Computed properties of Mn6ZnSn (Pm)

Mn6ZnSn was built from Mn6GaGe (P-6m2) by replacing Ga by Zn, then replacing Ge by Sn.

How was it computed?
The DFT code relaxed the cell in PBEsol, with the DFT code's soft PAW datasets, plane waves to 420 eV, Gaussian smearing of 0.1 eV. That geometry also served for the hybrid HSE06. A copy was also relaxed with r2SCAN.

Computing times, on virtual CPUs of a shared Intel Xeon server
Method | k-points | One run
PBEsol | 9×9×10 | 3.7 min on 2 CPUs
r2SCAN | 9×9×10 | 83 s on 6 CPUs
HSE06 | 7×7×8 | 3.6 min on 12 CPUs
HISS | 7×7×8 | 4 min on 12 CPUs
PBEsol+DMFT (w2dynamics) | 8×8×8 | not given
One run is the wall time to compute the 8-atom cell from scratch, at fixed geometry with those k-points, plus any analysis of its bands, orbitals and charges, which differs between methods. DMFT's k-points and times are for primitive cells, which can have fewer atoms, and one run covers its bands and all the iterations of its loop.

The formation energy's elemental references include antiferromagnetic fcc Mn. HSE06 tends to make a metal's bands too wide and its moments too large, so a GGA is often nearer to measurement. The density of states is a broadened average over interpolated bands, and can be 20% or more from the value at the Fermi level itself. Bulk Mn6ZnSn was computed with one antiparallel order, which can lower its symmetry. At its relaxed geometry under PBEsol, the parallel order ends about 70 meV per magnetic atom higher, and no other order was tried. The k-mesh alone can make changes of about 3% in the density of states, so its trend here is hardly resolved.

What does the calculation predict?
Formation energy (eV/atom): PBEsol gives 0.150, r2SCAN gives −0.037
Spin moment per atom (μB): PBEsol gives 0.02, HSE06 gives 0.04, r2SCAN gives 0.02
Volume per atom (Å³): PBEsol gives 12.69, r2SCAN gives 15.73
Density of states at E_F (states/eV per atom): PBEsol gives 1.09, HSE06 gives 0.36, r2SCAN gives 0.58

It has no band gap in PBEsol, and the states at the Fermi level are mainly Mn d. It has none in HSE06 or HISS either. Dynamical mean-field theory (PBEsol+DMFT in w2dynamics; U = 6 eV and J = 0.76 eV on Mn d) describes the paramagnet at 600 K. Such results depend on U and J. The paramagnet is a bad metal, in which d electrons of Mn scatter too strongly to form quasiparticles, so it has no mass enhancement. It has unscreened d moments of up to 2.2 μB.

What is known of its stability?
The machine-learned potential MACE-MPA-0 relaxes the crystal into a higher symmetry, or very nearly so. In PBEsol it is unstable against its elements.

Where are the atoms?
The crystal is monoclinic (Pm). Its primitive cell in POSCAR format:
Mn6ZnSn
1.0
5.3072 0.0221 0
-2.6344 4.5579 0
0 0 4.1852
Mn Zn Sn
6 1 1
Direct
0.5013 0.4789 0
0.9734 0.4912 0
0.541 0.0475 0
0.8343 0.1605 0.5
0.3316 0.1758 0.5
0.8196 0.6446 0.5
0.0024 0.9935 0
0.3295 0.6747 0.5